Relaxed structures: CdZn6S7

Shear strain was applied to CdZn6S7 between [11-20] and [0001]. The strain is the decrease of the right angle between them, in hundredths of a radian. Indices refer to the conventional cell of the ordered crystal (R3m). Only the atoms relaxed in the strained cells.

CdZn6S7 (R3m), relaxed in HSE06:
{"group": "R3m", "cell": {"a": 3.876, "c": 66.822}, "sites": [["Cd", "3a", 0, 0, 0.9992], ["S", "3a", 0, 0, 0.1082], ["S", "3a", 0, 0, 0.248], ["S", "3a", 0, 0, 0.395], ["S", "3a", 0, 0, 0.5347], ["S", "3a", 0, 0, 0.6819], ["S", "3a", 0, 0, 0.8215], ["S", "3a", 0, 0, 0.9613], ["Zn", "3a", 0, 0, 0.1434], ["Zn", "3a", 0, 0, 0.2831], ["Zn", "3a", 0, 0, 0.4301], ["Zn", "3a", 0, 0, 0.5699], ["Zn", "3a", 0, 0, 0.7169], ["Zn", "3a", 0, 0, 0.8566]]}

CdZn6S7 (R3m), relaxed in PBE0:
{"group": "R3m", "cell": {"a": 3.871, "c": 66.772}, "sites": [["Cd", "3a", 0, 0, 0.0008], ["S", "3a", 0, 0, 0.0387], ["S", "3a", 0, 0, 0.1785], ["S", "3a", 0, 0, 0.3181], ["S", "3a", 0, 0, 0.4653], ["S", "3a", 0, 0, 0.605], ["S", "3a", 0, 0, 0.752], ["S", "3a", 0, 0, 0.8917], ["Zn", "3a", 0, 0, 0.1434], ["Zn", "3a", 0, 0, 0.283], ["Zn", "3a", 0, 0, 0.4301], ["Zn", "3a", 0, 0, 0.5699], ["Zn", "3a", 0, 0, 0.7169], ["Zn", "3a", 0, 0, 0.8566]]}

CdZn6S7 (R3m), +1.8% shear strain between [11-20] and [0001], relaxed in HSE06:
14
Lattice="1.938 0.0174 3.3566 1.938 0.0174 -3.3566 -1.7372 22.2567 1.1189" pbc="T T T"
Zn 2.002 6.485 -1.119
S 2.027 8.833 -1.119
Cd 3.856 0.086 0
S 0.046 2.584 0
Zn 0.086 9.58 0
S 0.111 11.929 0
Zn 0.152 18.914 0
S 0.188 21.256 0
Zn 1.981 3.372 1.119
S 2.004 5.72 1.119
Zn 2.047 12.71 1.119
S 2.072 15.059 1.119
Zn 0.132 15.806 2.238
S 0.155 18.155 2.238

CdZn6S7 (R3m), +1.8% shear strain between [11-20] and [0001], relaxed in PBEsol:
14
Lattice="1.9127 0.0172 3.3129 1.9127 0.0172 -3.3129 -1.7145 22.0011 1.1043" pbc="T T T"
Zn 1.974 6.415 -1.104
S 2 8.734 -1.104
Cd 3.806 0.098 0
S 0.047 2.566 0
Zn 0.083 9.472 0
S 0.11 11.79 0
Zn 0.15 18.688 0
S 0.186 20.996 0
Zn 1.956 3.342 1.104
S 1.977 5.661 1.104
Zn 2.02 12.562 1.104
S 2.046 14.881 1.104
Zn 0.13 15.619 2.209
S 0.154 17.938 2.209

CdZn6S7 (R3m), +1.8% shear strain between [11-20] and [0001], relaxed in r2SCAN:
14
Lattice="1.925 0.0173 3.3342 1.925 0.0173 -3.3342 -1.7256 22.1545 1.1114" pbc="T T T"
Zn 1.992 6.465 -1.111
S 2.015 8.796 -1.111
Cd 3.824 0.097 0
S 0.053 2.589 0
Zn 0.087 9.54 0
S 0.111 11.872 0
Zn 0.147 18.814 0
S 0.182 21.136 0
Zn 1.975 3.373 1.112
S 1.995 5.704 1.111
Zn 2.033 12.65 1.111
S 2.056 14.981 1.111
Zn 0.128 15.726 2.223
S 0.15 18.057 2.223

CdZn6S7 (R3m), +1.8% shear strain between [11-20] and [0001], relaxed in PBE0:
14
Lattice="1.9356 0.0174 3.3525 1.9356 0.0174 -3.3525 -1.735 22.2394 1.1175" pbc="T T T"
Zn 2 6.481 -1.117
S 2.025 8.826 -1.118
Cd 3.85 0.087 0
S 0.047 2.583 0
Zn 0.086 9.573 0
S 0.111 11.919 0
Zn 0.151 18.899 0
S 0.187 21.237 0
Zn 1.98 3.371 1.118
S 2.003 5.716 1.117
Zn 2.044 12.701 1.117
S 2.069 15.046 1.117
Zn 0.131 15.794 2.235
S 0.154 18.139 2.235

CdZn6S7 (R3m), +3.6% shear strain between [11-20] and [0001], relaxed in HSE06:
14
Lattice="1.938 0.0348 3.3566 1.938 0.0348 -3.3566 -1.5364 22.2393 1.1189" pbc="T T T"
Zn 2.066 6.502 -1.119
S 2.116 8.85 -1.119
Cd 3.835 0.121 0.001
S 0.094 2.583 0
Zn 0.172 9.58 0
S 0.223 11.929 0
Zn 0.303 18.915 0
S 0.375 21.256 0
Zn 2.026 3.389 1.12
S 2.072 5.738 1.119
Zn 2.155 12.728 1.119
S 2.205 15.076 1.119
Zn 0.262 15.806 2.238
S 0.309 18.155 2.237

CdZn6S7 (R3m), +3.6% shear strain between [11-20] and [0001], relaxed in PBEsol:
14
Lattice="1.9127 0.0344 3.3129 1.9127 0.0344 -3.3129 -1.5164 21.9839 1.1043" pbc="T T T"
Zn 2.041 6.432 -1.104
S 2.09 8.751 -1.105
Cd 3.783 0.133 0.001
S 0.098 2.565 0
Zn 0.171 9.472 0
S 0.22 11.79 0
Zn 0.294 18.689 0
S 0.369 20.996 0.001
Zn 2.004 3.359 1.105
S 2.048 5.678 1.104
Zn 2.126 12.58 1.104
S 2.175 14.898 1.104
Zn 0.256 15.619 2.209
S 0.302 17.938 2.208

CdZn6S7 (R3m), +3.6% shear strain between [11-20] and [0001], relaxed in r2SCAN:
14
Lattice="1.925 0.0347 3.3342 1.925 0.0347 -3.3342 -1.5261 22.1372 1.1114" pbc="T T T"
Zn 2.061 6.482 -1.111
S 2.107 8.814 -1.112
Cd 3.797 0.132 0
S 0.108 2.588 0.001
Zn 0.175 9.54 0
S 0.221 11.872 0
Zn 0.291 18.814 -0.001
S 0.361 21.136 0
Zn 2.027 3.39 1.113
S 2.067 5.721 1.112
Zn 2.14 12.667 1.111
S 2.186 14.999 1.111
Zn 0.255 15.726 2.223
S 0.298 18.057 2.222

CdZn6S7 (R3m), +3.6% shear strain between [11-20] and [0001], relaxed in PBE0:
14
Lattice="1.9356 0.0348 3.3525 1.9356 0.0348 -3.3525 -1.5345 22.222 1.1175" pbc="T T T"
Zn 2.066 6.498 -1.117
S 2.114 8.843 -1.118
Cd 3.829 0.122 0
S 0.095 2.582 0
Zn 0.173 9.573 0
S 0.222 11.919 0
Zn 0.301 18.9 0
S 0.372 21.238 0
Zn 2.026 3.388 1.119
S 2.071 5.733 1.118
Zn 2.152 12.718 1.117
S 2.201 15.064 1.117
Zn 0.26 15.794 2.235
S 0.307 18.14 2.234

CdZn6S7 (R3m), +5.4% shear strain between [11-20] and [0001], relaxed in HSE06:
14
Lattice="1.938 0.0522 3.3566 1.938 0.0522 -3.3566 -1.3356 22.2219 1.1189" pbc="T T T"
Zn 2.132 6.519 -1.118
S 2.205 8.868 -1.119
Cd 3.814 0.157 0.001
S 0.142 2.582 0.001
Zn 0.259 9.58 0
S 0.334 11.929 -0.001
Zn 0.453 18.915 -0.001
S 0.56 21.256 0
Zn 2.072 3.406 1.122
S 2.14 5.755 1.119
Zn 2.264 12.745 1.118
S 2.338 15.094 1.118
Zn 0.392 15.807 2.237
S 0.463 18.156 2.236

CdZn6S7 (R3m), +5.4% shear strain between [11-20] and [0001], relaxed in PBEsol:
14
Lattice="1.9127 0.0516 3.3129 1.9127 0.0516 -3.3129 -1.3182 21.9667 1.1043" pbc="T T T"
Zn 2.112 6.449 -1.101
S 2.183 8.768 -1.103
Cd 3.758 0.168 0
S 0.152 2.563 0.003
Zn 0.26 9.471 0.002
S 0.329 11.79 -0.001
Zn 0.435 18.69 -0.004
S 0.548 20.997 -0.001
Zn 2.055 3.375 1.109
S 2.122 5.694 1.107
Zn 2.232 12.597 1.104
S 2.302 14.916 1.101
Zn 0.379 15.62 2.206
S 0.447 17.939 2.204

CdZn6S7 (R3m), +5.4% shear strain between [11-20] and [0001], relaxed in r2SCAN:
14
Lattice="1.925 0.052 3.3342 1.925 0.052 -3.3342 -1.3267 22.1198 1.1114" pbc="T T T"
Zn 2.129 6.499 -1.109
S 2.198 8.831 -1.111
Cd 3.769 0.168 -0.002
S 0.163 2.586 0.004
Zn 0.263 9.54 0.001
S 0.332 11.872 -0.001
Zn 0.436 18.815 -0.003
S 0.54 21.137 -0.002
Zn 2.079 3.406 1.117
S 2.139 5.738 1.113
Zn 2.247 12.685 1.111
S 2.316 15.017 1.109
Zn 0.382 15.726 2.221
S 0.447 18.058 2.219

CdZn6S7 (R3m), +5.4% shear strain between [11-20] and [0001], relaxed in PBE0:
14
Lattice="1.9356 0.0522 3.3525 1.9356 0.0522 -3.3525 -1.334 22.2046 1.1175" pbc="T T T"
Zn 2.131 6.515 -1.116
S 2.204 8.86 -1.118
Cd 3.807 0.158 0
S 0.144 2.58 0.002
Zn 0.26 9.573 0
S 0.333 11.919 -0.001
Zn 0.451 18.9 -0.001
S 0.558 21.238 0
Zn 2.072 3.405 1.121
S 2.139 5.75 1.118
Zn 2.261 12.736 1.117
S 2.334 15.081 1.116
Zn 0.391 15.795 2.234
S 0.461 18.14 2.233
